Relaxed structures: MgWO4

In MgWO4, one Mg atom in 8 was replaced by Co or Ni. All runs used one cell of 48 atoms, in which the atoms and the lattice relaxed.

Co substituting for Mg in MgWO4 (P2/c), 1 in 8, spin-polarized, relaxed in HSE06:
{"group": "C2", "cell": {"a": 13.521, "b": 11.378, "c": 9.375, "beta": 133.31}, "sites": [["Co", "2a", 0, 0.4574, 0], ["Mg", "2a", 0, 0.9618, 0], ["Mg", "2b", 0, 0.4617, 0.5], ["Mg", "2b", 0, 0.9613, 0.5], ["Mg", "4c", 0.2496, 0.7887, 0.7495], ["Mg", "4c", 0.25, 0.7891, 0.2499], ["O", "4c", 0.0743, 0.8126, 0.6963], ["O", "4c", 0.0744, 0.3129, 0.6965], ["O", "4c", 0.0746, 0.8129, 0.1962], ["O", "4c", 0.0757, 0.3116, 0.1977], ["O", "4c", 0.0925, 0.5715, 0.2346], ["O", "4c", 0.0928, 0.0718, 0.7357], ["O", "4c", 0.0937, 0.5715, 0.7364], ["O", "4c", 0.0942, 0.0712, 0.2373], ["O", "4c", 0.1559, 0.1787, 0.0134], ["O", "4c", 0.1562, 0.6783, 0.5127], ["O", "4c", 0.1568, 0.1785, 0.5147], ["O", "4c", 0.1573, 0.6792, 0.014], ["O", "4c", 0.175, 0.4372, 0.5526], ["O", "4c", 0.1752, 0.9378, 0.0536], ["O", "4c", 0.1756, 0.9375, 0.5539], ["O", "4c", 0.177, 0.4376, 0.055], ["W", "4c", 0.0003, 0.2155, 0.2511], ["W", "4c", 0.0004, 0.716, 0.7511], ["W", "4c", 0.2495, 0.534, 0.4993], ["W", "4c", 0.2498, 0.0347, 0.0003]]}

Co substituting for Mg in MgWO4 (P2/c), 1 in 8, spin-polarized, relaxed in PBEsol:
{"group": "C2", "cell": {"a": 13.527, "b": 11.354, "c": 9.355, "beta": 133.34}, "sites": [["Co", "2a", 0, 0.4552, 0], ["Mg", "2a", 0, 0.9613, 0], ["Mg", "2b", 0, 0.4611, 0.5], ["Mg", "2b", 0, 0.9602, 0.5], ["Mg", "4c", 0.2496, 0.2906, 0.7496], ["Mg", "4c", 0.2497, 0.2895, 0.2501], ["O", "4c", 0.0743, 0.3141, 0.1945], ["O", "4c", 0.0744, 0.3139, 0.6957], ["O", "4c", 0.0748, 0.8135, 0.1953], ["O", "4c", 0.0754, 0.8138, 0.6968], ["O", "4c", 0.0896, 0.5697, 0.2287], ["O", "4c", 0.0919, 0.0721, 0.7338], ["O", "4c", 0.0928, 0.5719, 0.735], ["O", "4c", 0.0939, 0.0715, 0.2367], ["O", "4c", 0.1564, 0.6777, 0.5125], ["O", "4c", 0.1566, 0.1782, 0.0151], ["O", "4c", 0.1585, 0.1785, 0.5168], ["O", "4c", 0.159, 0.6794, 0.0167], ["O", "4c", 0.1736, 0.4381, 0.0544], ["O", "4c", 0.1745, 0.4362, 0.5526], ["O", "4c", 0.1753, 0.9363, 0.0535], ["O", "4c", 0.1753, 0.9361, 0.5548], ["W", "4c", 0.0004, 0.2153, 0.2509], ["W", "4c", 0.0013, 0.7159, 0.7524], ["W", "4c", 0.2487, 0.5341, 0.4973], ["W", "4c", 0.2499, 0.5348, 0.0005]]}

Co substituting for Mg in MgWO4 (P2/c), 1 in 8, spin-polarized, relaxed in r2SCAN:
{"group": "C2", "cell": {"a": 13.534, "b": 11.373, "c": 9.354, "beta": 133.31}, "sites": [["Co", "2a", 0, 0.4565, 0], ["Mg", "2a", 0, 0.961, 0], ["Mg", "2b", 0, 0.4608, 0.5], ["Mg", "2b", 0, 0.9603, 0.5], ["Mg", "4c", 0.2498, 0.7895, 0.7496], ["Mg", "4c", 0.2499, 0.2902, 0.7499], ["O", "4c", 0.075, 0.3139, 0.6966], ["O", "4c", 0.0752, 0.8137, 0.1963], ["O", "4c", 0.0753, 0.8136, 0.6968], ["O", "4c", 0.0758, 0.313, 0.1969], ["O", "4c", 0.0916, 0.5707, 0.2319], ["O", "4c", 0.0924, 0.0717, 0.7344], ["O", "4c", 0.0932, 0.5714, 0.7352], ["O", "4c", 0.094, 0.0711, 0.2363], ["O", "4c", 0.1563, 0.6783, 0.5133], ["O", "4c", 0.1563, 0.1788, 0.0147], ["O", "4c", 0.1574, 0.1787, 0.516], ["O", "4c", 0.1579, 0.6794, 0.0157], ["O", "4c", 0.1743, 0.4363, 0.5523], ["O", "4c", 0.1747, 0.9367, 0.0532], ["O", "4c", 0.1749, 0.9364, 0.5538], ["O", "4c", 0.1754, 0.4372, 0.0546], ["W", "4c", 0.0002, 0.2159, 0.2509], ["W", "4c", 0.0007, 0.7165, 0.7515], ["W", "4c", 0.2494, 0.5336, 0.4987], ["W", "4c", 0.2499, 0.0342, 0]]}

Co substituting for Mg in MgWO4 (P2/c), 1 in 8, spin-polarized, relaxed in r2SCAN+rVV10:
{"group": "C2", "cell": {"a": 13.5, "b": 11.332, "c": 9.32, "beta": 133.31}, "sites": [["Co", "2a", 0, 0.4564, 0], ["Mg", "2a", 0, 0.9608, 0], ["Mg", "2b", 0, 0.4607, 0.5], ["Mg", "2b", 0, 0.9602, 0.5], ["Mg", "4c", 0.2498, 0.7896, 0.7495], ["Mg", "4c", 0.2498, 0.2904, 0.7499], ["O", "4c", 0.0754, 0.3145, 0.6969], ["O", "4c", 0.0756, 0.8143, 0.1965], ["O", "4c", 0.0756, 0.8141, 0.6971], ["O", "4c", 0.0761, 0.3136, 0.197], ["O", "4c", 0.0913, 0.5709, 0.231], ["O", "4c", 0.0922, 0.0719, 0.7336], ["O", "4c", 0.093, 0.5716, 0.7345], ["O", "4c", 0.0938, 0.0712, 0.2356], ["O", "4c", 0.1565, 0.1786, 0.0154], ["O", "4c", 0.1565, 0.6781, 0.514], ["O", "4c", 0.1576, 0.1785, 0.5168], ["O", "4c", 0.1581, 0.6792, 0.0165], ["O", "4c", 0.1739, 0.4357, 0.552], ["O", "4c", 0.1744, 0.9361, 0.053], ["O", "4c", 0.1746, 0.9358, 0.5537], ["O", "4c", 0.1751, 0.4366, 0.0545], ["W", "4c", 0.0002, 0.2161, 0.251], ["W", "4c", 0.0007, 0.7166, 0.7516], ["W", "4c", 0.2493, 0.5334, 0.4987], ["W", "4c", 0.2499, 0.034, 0]]}

Ni substituting for Mg in MgWO4 (P2/c), 1 in 8, spin-polarized, relaxed in HSE06:
{"group": "C2", "cell": {"a": 13.508, "b": 11.366, "c": 9.364, "beta": 133.31}, "sites": [["Mg", "2a", 0, 0.9623, 0], ["Mg", "2b", 0, 0.4617, 0.5], ["Mg", "2b", 0, 0.9609, 0.5], ["Mg", "4c", 0.2499, 0.2895, 0.7498], ["Mg", "4c", 0.25, 0.2886, 0.2503], ["Ni", "2a", 0, 0.455, 0], ["O", "4c", 0.0744, 0.3127, 0.6963], ["O", "4c", 0.0744, 0.8131, 0.1959], ["O", "4c", 0.0748, 0.8127, 0.697], ["O", "4c", 0.0749, 0.313, 0.197], ["O", "4c", 0.0919, 0.5708, 0.233], ["O", "4c", 0.0932, 0.0716, 0.7357], ["O", "4c", 0.0937, 0.5717, 0.7364], ["O", "4c", 0.0943, 0.0715, 0.2377], ["O", "4c", 0.156, 0.1785, 0.0135], ["O", "4c", 0.1561, 0.6783, 0.512], ["O", "4c", 0.1569, 0.1786, 0.5148], ["O", "4c", 0.1578, 0.6794, 0.0147], ["O", "4c", 0.1744, 0.4379, 0.0532], ["O", "4c", 0.175, 0.4373, 0.5527], ["O", "4c", 0.1755, 0.9376, 0.0531], ["O", "4c", 0.1755, 0.9371, 0.5542], ["W", "4c", 0.0003, 0.2155, 0.2507], ["W", "4c", 0.0006, 0.7161, 0.7517], ["W", "4c", 0.2489, 0.534, 0.4976], ["W", "4c", 0.2497, 0.5345, 0.0002]]}

Ni substituting for Mg in MgWO4 (P2/c), 1 in 8, spin-polarized, relaxed in PBEsol:
{"group": "C2", "cell": {"a": 13.513, "b": 11.348, "c": 9.348, "beta": 133.31}, "sites": [["Mg", "2a", 0, 0.9619, 0], ["Mg", "2b", 0, 0.4611, 0.5], ["Mg", "2b", 0, 0.9599, 0.5], ["Mg", "4c", 0.2494, 0.2893, 0.25], ["Mg", "4c", 0.2495, 0.2909, 0.7494], ["Ni", "2a", 0, 0.4524, 0], ["O", "4c", 0.074, 0.3152, 0.1948], ["O", "4c", 0.0743, 0.3137, 0.6955], ["O", "4c", 0.0746, 0.814, 0.195], ["O", "4c", 0.0758, 0.8138, 0.6975], ["O", "4c", 0.0898, 0.5696, 0.2286], ["O", "4c", 0.0925, 0.0719, 0.7339], ["O", "4c", 0.093, 0.572, 0.7352], ["O", "4c", 0.094, 0.0719, 0.2369], ["O", "4c", 0.1563, 0.6779, 0.5121], ["O", "4c", 0.1568, 0.178, 0.0152], ["O", "4c", 0.1582, 0.1785, 0.5167], ["O", "4c", 0.1591, 0.6794, 0.0172], ["O", "4c", 0.1713, 0.438, 0.0527], ["O", "4c", 0.1748, 0.4365, 0.553], ["O", "4c", 0.1752, 0.9357, 0.555], ["O", "4c", 0.1755, 0.9363, 0.0529], ["W", "4c", 0.0003, 0.2152, 0.2504], ["W", "4c", 0.0013, 0.7159, 0.7528], ["W", "4c", 0.2482, 0.5342, 0.4958], ["W", "4c", 0.2493, 0.5345, 0.0009]]}

Ni substituting for Mg in MgWO4 (P2/c), 1 in 8, spin-polarized, relaxed in r2SCAN:
{"group": "C2", "cell": {"a": 13.521, "b": 11.365, "c": 9.346, "beta": 133.31}, "sites": [["Mg", "2a", 0, 0.9615, 0], ["Mg", "2b", 0, 0.4609, 0.5], ["Mg", "2b", 0, 0.96, 0.5], ["Mg", "4c", 0.2498, 0.2906, 0.7497], ["Mg", "4c", 0.2498, 0.2894, 0.2502], ["Ni", "2a", 0, 0.454, 0], ["O", "4c", 0.075, 0.3136, 0.6965], ["O", "4c", 0.0751, 0.814, 0.196], ["O", "4c", 0.0752, 0.3142, 0.1967], ["O", "4c", 0.0758, 0.8136, 0.6976], ["O", "4c", 0.0912, 0.5702, 0.2308], ["O", "4c", 0.0929, 0.0714, 0.7344], ["O", "4c", 0.0933, 0.5716, 0.7353], ["O", "4c", 0.0941, 0.0714, 0.2366], ["O", "4c", 0.1562, 0.6784, 0.5127], ["O", "4c", 0.1564, 0.1786, 0.0148], ["O", "4c", 0.1574, 0.1788, 0.5161], ["O", "4c", 0.1582, 0.6795, 0.0163], ["O", "4c", 0.1728, 0.4372, 0.0527], ["O", "4c", 0.1744, 0.4365, 0.5524], ["O", "4c", 0.1749, 0.9361, 0.5541], ["O", "4c", 0.175, 0.9366, 0.0527], ["W", "4c", 0.0002, 0.2159, 0.2506], ["W", "4c", 0.0008, 0.7165, 0.752], ["W", "4c", 0.2487, 0.5336, 0.4971], ["W", "4c", 0.2495, 0.534, 0.0004]]}

Ni substituting for Mg in MgWO4 (P2/c), 1 in 8, spin-polarized, relaxed in r2SCAN+rVV10:
{"group": "C2", "cell": {"a": 13.487, "b": 11.324, "c": 9.312, "beta": 133.31}, "sites": [["Mg", "2a", 0, 0.9614, 0], ["Mg", "2b", 0, 0.4608, 0.5], ["Mg", "2b", 0, 0.9598, 0.5], ["Mg", "4c", 0.2498, 0.2907, 0.7497], ["Mg", "4c", 0.2499, 0.2895, 0.2503], ["Ni", "2a", 0, 0.454, 0], ["O", "4c", 0.0753, 0.3142, 0.6967], ["O", "4c", 0.0754, 0.8146, 0.1962], ["O", "4c", 0.0756, 0.3148, 0.197], ["O", "4c", 0.0761, 0.8142, 0.6978], ["O", "4c", 0.0909, 0.5704, 0.2299], ["O", "4c", 0.0927, 0.0716, 0.7336], ["O", "4c", 0.0932, 0.5717, 0.7346], ["O", "4c", 0.0939, 0.0716, 0.236], ["O", "4c", 0.1564, 0.6782, 0.5135], ["O", "4c", 0.1566, 0.1784, 0.0155], ["O", "4c", 0.1577, 0.1786, 0.517], ["O", "4c", 0.1584, 0.6793, 0.0171], ["O", "4c", 0.1726, 0.4367, 0.0526], ["O", "4c", 0.174, 0.436, 0.5521], ["O", "4c", 0.1746, 0.9355, 0.5539], ["O", "4c", 0.1746, 0.936, 0.0524], ["W", "4c", 0.0003, 0.2161, 0.2506], ["W", "4c", 0.0008, 0.7167, 0.7521], ["W", "4c", 0.2487, 0.5334, 0.497], ["W", "4c", 0.2495, 0.5338, 0.0004]]}
